Relaxed structures: GaBNP

In GaBNP, every Ga atom was replaced by Al or In. Each began in the structure of GaBNP, and the atoms and the lattice relaxed within its symmetry.

GaBNP (P-6m2), unstable to distortion according to a learned potential, relaxed in rev-vdW-DF2 (VASP):
{"group": "P-6m2", "cell": {"a": 3.594, "c": 5.418}, "sites": [["B", "1a", 0, 0, 0], ["Ga", "1d", "1/3", "2/3", 0.5], ["N", "1c", "1/3", "2/3", 0], ["P", "1f", "2/3", "1/3", 0.5]]}

AlBNP (P-6m2), unstable to distortion according to a learned potential, relaxed in rev-vdW-DF2 (VASP):
{"group": "P-6m2", "cell": {"a": 3.901, "c": 3.953}, "sites": [["Al", "1d", "1/3", "2/3", 0.5], ["B", "1a", 0, 0, 0], ["N", "1c", "1/3", "2/3", 0], ["P", "1f", "2/3", "1/3", 0.5]]}

InBNP (P-6m2), unstable to distortion according to a learned potential, relaxed in rev-vdW-DF2 (VASP):
{"group": "P-6m2", "cell": {"a": 4.138, "c": 4.68}, "sites": [["B", "1a", 0, 0, 0], ["In", "1d", "1/3", "2/3", 0.5], ["N", "1c", "1/3", "2/3", 0], ["P", "1f", "2/3", "1/3", 0.5]]}

InBNP (P-6m2), held on the lattice of GaBNP, relaxed in rev-vdW-DF2 (VASP):
{"group": "P-6m2", "cell": {"a": 3.594, "c": 5.418}, "sites": [["B", "1a", 0, 0, 0], ["In", "1d", "1/3", "2/3", 0.5], ["N", "1c", "1/3", "2/3", 0], ["P", "1f", "2/3", "1/3", 0.5]]}
